Computed properties of CsInTi2O6 (P4/mmm)

This crystal was derived from KYHf2O6 (P4/mmm; itself made from SrTiO3 by substitution) by replacing K by Cs, then replacing Y by In, then replacing Hf by Ti.

VASP relaxed the cell in PBE, with PBE PAW potentials (O, Ti_sv, In_d, Cs_sv), a 520 eV cutoff, Gaussian smearing of 0.1 eV. That geometry also served for r2SCAN (VASP). A copy was also relaxed with the machine-learned potential SevenNet-l3i5.

Computing times, on virtual CPUs of a shared server
Method | k-points | One run
PBE (VASP) | 7×7×4 | 2.3 min on 1 CPU
r2SCAN (VASP) | 7×7×4 | 5.3 min on 1 CPU
SevenNet-l3i5 | n/a | under 1 s on 1 CPU
One run is the wall time to compute the 10-atom cell from scratch, at fixed geometry with those k-points, plus any analysis of its bands, orbitals and charges, which differs between methods.

A machine-learned potential finds that this structure, once disturbed, distorts and gains at least 191 meV per atom.

Property | PBE | SevenNet-l3i5 | r2SCAN
Band gap (eV) | 1.05 | n/a | 1.47
Formation energy (eV/atom) | −2.175 | −2.163 | n/a
Volume per atom (Å³) | 12.54 | 12.51 | n/a
Harmonic-mean electron mass (m_e) | 0.334 | n/a | n/a

In PBE the gap is indirect; the valence edge is mainly O p; the conduction edge is mainly In s and O p.

At 0 K, SevenNet-l3i5 finds it unstable, with imaginary vibration at the zone centre (down to 223i cm⁻¹).

The crystal is tetragonal (P4/mmm). Its primitive cell in POSCAR format:
CsInTi2O6
1.0
4.0427 0 0
0 4.0427 0
0 0 7.6727
O Cs In Ti
6 1 1 2
Direct
0 0.5 0.2059
0.5 0 0.2059
0.5 0.5 0
0 0.5 0.7941
0.5 0 0.7941
0.5 0.5 0.5
0 0 0.5
0 0 0
0.5 0.5 0.2394
0.5 0.5 0.7606

Ti has 6 O at 1.84 to 2.04 Å.